Relaxed structures: Ce2SrPbO6

Biaxial strain was applied to Ce2SrPbO6 in the (11-20) plane. Positive strain is tensile. The atoms and the rest of the lattice relaxed, so that the only stress is the imposed one.

Ce2SrPbO6 (R3), relaxed in PBEsol (VASP):
{"group": "R3", "cell": {"a": 6.096, "c": 15.018}, "sites": [["Ce", "3a", 0, 0, 0.3541], ["Ce", "3a", 0, 0, 0.854], ["O", "9b", 0.0794, 0.3598, 0.9217], ["O", "9b", 0.0907, 0.736, 0.4243], ["Pb", "3a", 0, 0, 0.1294], ["Sr", "3a", 0, 0, 0.6247]]}

Ce2SrPbO6 (R3), -1% biaxial strain in the (11-20) plane, relaxed in PBEsol (VASP):
10
Lattice="-4.2921 3.0288 3.0769 -0.0329 6.0581 -0.0003 -4.2921 3.0292 -3.0772" pbc="T T T"
O -3.434 5.055 -2.443
O -6.212 9.195 -1.705
O -6.091 6.174 -1.384
O -3.449 8.044 -0.541
Ce -1.254 1.757 -0.005
Sr -3.237 4.561 -0.007
Ce -5.569 7.818 0.001
Pb -7.508 10.571 -0.014
O -5.328 9.789 1.11
O -5.328 6.704 1.907

Ce2SrPbO6 (R3), -2% biaxial strain in the (11-20) plane, relaxed in PBEsol (VASP):
10
Lattice="-4.2487 2.9977 3.1047 -0.0326 5.9969 -0.0015 -4.2487 2.9992 -3.1062" pbc="T T T"
O -3.399 4.994 -2.448
O -6.165 9.11 -1.7
O -6.036 6.113 -1.415
O -3.413 7.954 -0.557
Ce -1.238 1.728 -0.01
Sr -3.206 4.529 -0.013
Ce -5.516 7.73 0.001
Pb -7.439 10.485 -0.029
O -5.262 9.684 1.123
O -5.257 6.638 1.926

Ce2SrPbO6 (R3), -3% biaxial strain in the (11-20) plane, relaxed in PBEsol (VASP):
10
Lattice="-4.2054 2.9661 3.1319 -0.0323 5.9357 -0.0032 -4.2053 2.9695 -3.1349" pbc="T T T"
O -3.365 4.937 -2.453
O -6.116 9.026 -1.696
O -5.981 6.055 -1.449
O -3.376 7.861 -0.573
Ce -1.221 1.698 -0.014
Sr -3.175 4.497 -0.019
Ce -5.463 7.642 0
Pb -7.371 10.397 -0.044
O -5.163 3.643 1.136
O -5.189 6.571 1.945

Ce2SrPbO6 (R3), -3% biaxial strain in the (11-20) plane, other dimensions held, relaxed in PBEsol (VASP):
10
Lattice="-4.2054 2.9678 3.048 -0.0323 5.9357 0 -4.2054 2.9678 -3.048" pbc="T T T"
O -3.356 4.958 -2.387
O -6.109 9.003 -1.672
O -5.988 6.04 -1.388
O -3.369 7.874 -0.569
Ce -1.212 1.692 -0.007
Sr -3.178 4.488 -0.009
Ce -5.453 7.644 0.001
Pb -7.388 10.403 -0.01
O -5.168 3.654 1.09
O -5.199 6.57 1.904
